Au4Al5Ga3 (P-42m)

Au4Al5Ga3 was derived from AuGa2 (Fm-3m) by replacing 62.5% of the Ga by Al in an ordered pattern, then rearranging the Al and Ga atoms into a pattern of space group P-42m.

PBE: plane-wave DFT (our DFT code), gave the structure
MACE-MPA-0: machine-learned potential, relaxed for itself

Computing times, on virtual CPUs of a shared Intel Xeon (Granite Rapids) server
Method | k-points | One run
PBE (our DFT code) | 5×5×5 | 72 s on 1 CPU
SCAN (VASP) | 5×5×5 | not given
MACE-MPA-0 | n/a | under 1 s on 1 CPU
One run is the wall time to compute the 12-atom cell from scratch, at fixed geometry with those k-points, plus any analysis of its bands, orbitals and charges, which differs between methods.

The density of states is a broadened average over interpolated bands, and can be 20% or more from the value at the Fermi level itself. PBE: This metal's phonons change too much with the k-mesh or smearing to give. The k-mesh alone can make changes of about 3% in the density of states, so its trend here is hardly resolved.

data_Au4Al5Ga3
_symmetry_space_group_name_H-M 'P-42m'
_symmetry_Int_Tables_number 111
_cell_length_a 6.072
_cell_length_b 6.072
_cell_length_c 6.128
_cell_angle_alpha 90
_cell_angle_beta 90
_cell_angle_gamma 90
loop_
_atom_site_label
_atom_site_fract_x
_atom_site_fract_y
_atom_site_fract_z
Al1 0 0.5 0
Al2 0.5 0.5 0.5
Ga1 0 0 0.5
Al3 0 0.5 0.5
Ga2 0 0 0
Ga3 0.5 0.5 0
Au1 0.2529 0.2529 0.7469

Formation energy (eV/atom): PBE gives −0.351, MACE-MPA-0 gives −0.352
Volume per atom (Å³): PBE gives 18.83, MACE-MPA-0 gives 18.95
Bulk modulus (GPa): MACE-MPA-0 gives 91
Density of states within 0.4 eV of E_F (states/eV per atom): PBE gives 0.33

It has no band gap in PBE.

At 0 K, PBE finds no imaginary vibration at the zone centre. In PBE another ordering, of space group P-42m, lies 6 meV/atom lower.